Relaxed structures: MgTe

Shear strain was applied to MgTe between [1-100] and [11-20]. The strain is the decrease of the right angle between them, in hundredths of a radian. Only the atoms relaxed in the strained cells.

MgTe (P63/mmc), relaxed in BEEF-vdW (VASP):
{"group": "P6_3/mmc", "cell": {"a": 4.253, "c": 6.905}, "sites": [["Mg", "2a", 0, 0, 0], ["Te", "2c", "1/3", "2/3", 0.25]]}

MgTe (P63/mmc), relaxed in rev-vdW-DF2 (CP2K):
{"group": "P6_3/mmc", "cell": {"a": 4.222, "c": 6.888}, "sites": [["Mg", "2a", 0, 0, 0], ["Te", "2c", "1/3", "2/3", 0.25]]}

MgTe (P63/mmc), +1.5% shear strain between [1-100] and [11-20], relaxed in r2SCAN (our DFT code):
{"group": "P2_1/m", "cell": {"a": 4.181, "b": 6.865, "c": 4.208, "beta": 119.35}, "sites": [["Mg", "2a", 0, 0, 0], ["Te", "2e", 0.3334, 0.75, 0.6663]]}

MgTe (P63/mmc), +1.5% shear strain between [1-100] and [11-20], relaxed in PBEsol (VASP):
{"group": "P2_1/m", "cell": {"a": 4.153, "b": 6.812, "c": 4.18, "beta": 119.35}, "sites": [["Mg", "2a", 0, 0, 0], ["Te", "2e", 0.3334, 0.75, 0.6657]]}

MgTe (P63/mmc), +1.5% shear strain between [1-100] and [11-20], relaxed in BEEF-vdW (VASP):
{"group": "P2_1/m", "cell": {"a": 4.226, "b": 6.905, "c": 4.254, "beta": 119.35}, "sites": [["Mg", "2a", 0, 0, 0], ["Te", "2e", 0.3334, 0.75, 0.6663]]}

MgTe (P63/mmc), +1.5% shear strain between [1-100] and [11-20], relaxed in LDA (our DFT code):
{"group": "P2_1/m", "cell": {"a": 4.11, "b": 6.742, "c": 4.137, "beta": 119.35}, "sites": [["Mg", "2a", 0, 0, 0], ["Te", "2e", 0.3334, 0.75, 0.6657]]}

MgTe (P63/mmc), +1.5% shear strain between [1-100] and [11-20], relaxed in r2SCAN+D3(BJ)-ATM (our DFT code):
{"group": "P2_1/m", "cell": {"a": 4.158, "b": 6.827, "c": 4.185, "beta": 119.35}, "sites": [["Mg", "2a", 0, 0, 0], ["Te", "2e", 0.3334, 0.75, 0.6661]]}

MgTe (P63/mmc), +1.5% shear strain between [1-100] and [11-20], relaxed in rev-vdW-DF2 (CP2K):
{"group": "P2_1/m", "cell": {"a": 4.195, "b": 6.887, "c": 4.222, "beta": 119.35}, "sites": [["Mg", "2a", 0, 0, 0], ["Te", "2e", 0.3338, 0.75, 0.6663]]}

MgTe (P63/mmc), +3% shear strain between [1-100] and [11-20], relaxed in r2SCAN (our DFT code):
{"group": "P2_1/m", "cell": {"a": 4.154, "b": 6.865, "c": 4.209, "beta": 118.71}, "sites": [["Mg", "2a", 0, 0, 0], ["Te", "2e", 0.3335, 0.75, 0.6661]]}

MgTe (P63/mmc), +3% shear strain between [1-100] and [11-20], relaxed in PBEsol (VASP):
{"group": "P2_1/m", "cell": {"a": 4.126, "b": 6.812, "c": 4.18, "beta": 118.71}, "sites": [["Mg", "2a", 0, 0, 0], ["Te", "2e", 0.3336, 0.75, 0.6648]]}

MgTe (P63/mmc), +3% shear strain between [1-100] and [11-20], relaxed in BEEF-vdW (VASP):
{"group": "P2_1/m", "cell": {"a": 4.198, "b": 6.905, "c": 4.254, "beta": 118.71}, "sites": [["Mg", "2a", 0, 0, 0], ["Te", "2e", 0.3335, 0.75, 0.6661]]}

MgTe (P63/mmc), +3% shear strain between [1-100] and [11-20], relaxed in LDA (our DFT code):
{"group": "P2_1/m", "cell": {"a": 4.083, "b": 6.742, "c": 4.138, "beta": 118.71}, "sites": [["Mg", "2a", 0, 0, 0], ["Te", "2e", 0.3335, 0.75, 0.6648]]}

MgTe (P63/mmc), +3% shear strain between [1-100] and [11-20], relaxed in r2SCAN+D3(BJ)-ATM (our DFT code):
{"group": "P2_1/m", "cell": {"a": 4.131, "b": 6.827, "c": 4.185, "beta": 118.71}, "sites": [["Mg", "2a", 0, 0, 0], ["Te", "2e", 0.3335, 0.75, 0.6656]]}

MgTe (P63/mmc), +3% shear strain between [1-100] and [11-20], relaxed in rev-vdW-DF2 (CP2K):
{"group": "P2_1/m", "cell": {"a": 4.167, "b": 6.887, "c": 4.223, "beta": 118.71}, "sites": [["Mg", "2a", 0, 0, 0], ["Te", "2e", 0.334, 0.75, 0.6657]]}

MgTe (P63/mmc), +4.5% shear strain between [1-100] and [11-20], relaxed in r2SCAN (our DFT code):
{"group": "P2_1/m", "cell": {"a": 4.126, "b": 6.865, "c": 4.209, "beta": 118.05}, "sites": [["Mg", "2a", 0, 0, 0], ["Te", "2e", 0.3338, 0.75, 0.6658]]}

MgTe (P63/mmc), +4.5% shear strain between [1-100] and [11-20], relaxed in PBEsol (VASP):
{"group": "P2_1/m", "cell": {"a": 4.099, "b": 6.812, "c": 4.181, "beta": 118.05}, "sites": [["Mg", "2a", 0, 0, 0], ["Te", "2e", 0.3338, 0.75, 0.6639]]}

MgTe (P63/mmc), +4.5% shear strain between [1-100] and [11-20], relaxed in BEEF-vdW (VASP):
{"group": "P2_1/m", "cell": {"a": 4.171, "b": 6.905, "c": 4.254, "beta": 118.05}, "sites": [["Mg", "2a", 0, 0, 0], ["Te", "2e", 0.3337, 0.75, 0.6658]]}

MgTe (P63/mmc), +4.5% shear strain between [1-100] and [11-20], relaxed in LDA (our DFT code):
{"group": "P2_1/m", "cell": {"a": 4.057, "b": 6.742, "c": 4.138, "beta": 118.05}, "sites": [["Mg", "2a", 0, 0, 0], ["Te", "2e", 0.3338, 0.75, 0.6639]]}

MgTe (P63/mmc), +4.5% shear strain between [1-100] and [11-20], relaxed in r2SCAN+D3(BJ)-ATM (our DFT code):
{"group": "P2_1/m", "cell": {"a": 4.104, "b": 6.827, "c": 4.186, "beta": 118.05}, "sites": [["Mg", "2a", 0, 0, 0], ["Te", "2e", 0.3338, 0.75, 0.6652]]}

MgTe (P63/mmc), +4.5% shear strain between [1-100] and [11-20], relaxed in rev-vdW-DF2 (CP2K):
{"group": "P2_1/m", "cell": {"a": 4.14, "b": 6.887, "c": 4.223, "beta": 118.05}, "sites": [["Mg", "2a", 0, 0, 0], ["Te", "2e", 0.3342, 0.75, 0.6651]]}
